Computed properties of Sr6S5Se (C2/m)

The starting structure is a calculated one from the Alexandria database (agm006122094).

HSE06: hybrid DFT (VASP), gave the structure
r2SCAN: meta-GGA DFT (VASP), relaxed for itself
MACE-MPA-0: machine-learned potential, relaxed for itself
rSCAN: meta-GGA DFT (VASP), at the HSE06 geometry

Computing times, on virtual CPUs of a shared Intel Xeon server
Method | k-points | One run
HSE06 (VASP) | 2×2×2 | 6 min on 4 CPUs
r2SCAN (VASP) | 4×4×4 | 2.9 min on 4 CPUs
rSCAN (VASP) | 4×4×4 | 9.8 min on 2 CPUs
HSE12s (VASP) | 2×2×2 | 2.6 min on 6 CPUs
MACE-MPA-0 | n/a | under 1 s on 1 CPU
One run is the wall time to compute the 12-atom cell from scratch, at fixed geometry with those k-points, plus any analysis of its bands, orbitals and charges, which differs between methods. Semilocal runs correct the energies, forces and stresses of HSE06 (VASP) for a coarse k-mesh, and a single run's time leaves them out.

The formation energy's elemental references include the S8 molecule. The HSE06 k-mesh is coarse, which can put its gap about 0.05 eV off.

Property | Method and value
Band gap (eV) | HSE06 gives 3.37, r2SCAN gives 2.84, rSCAN gives 2.81
Formation energy (eV/atom) | HSE06 gives −2.296, r2SCAN gives −2.448, MACE-MPA-0 gives −2.135
Volume per atom (Å³) | HSE06 gives 28.06, r2SCAN gives 28.18, MACE-MPA-0 gives 28.41
Bulk modulus (GPa) | MACE-MPA-0 gives 46
Harmonic-mean hole mass (m_e) | r2SCAN gives 0.55

In HSE06 the gap is indirect; the valence edge is mainly S p and Se p; the conduction edge is mainly Sr d.

At 0 K, MACE-MPA-0 finds no imaginary vibration at the zone centre.

{"space_group": "C2/m (No. 12)", "abc_angstrom": [7.443, 12.894, 7.443], "angles": [90, 109.48, 90], "sites": [["S", "2d", 0, 0.5, 0.5], ["S", "4g", 0, 0.3334, 0], ["S", "4h", 0, 0.1661, 0.5], ["Se", "2a", 0, 0, 0], ["Sr", "4i", 0.7456, 0, 0.2535], ["Sr", "8j", 0.2537, 0.1695, 0.2522]]}

Sr has 5 S at 2.99 to 3.05 and 1 Se at 3.08 to 3.09 Å.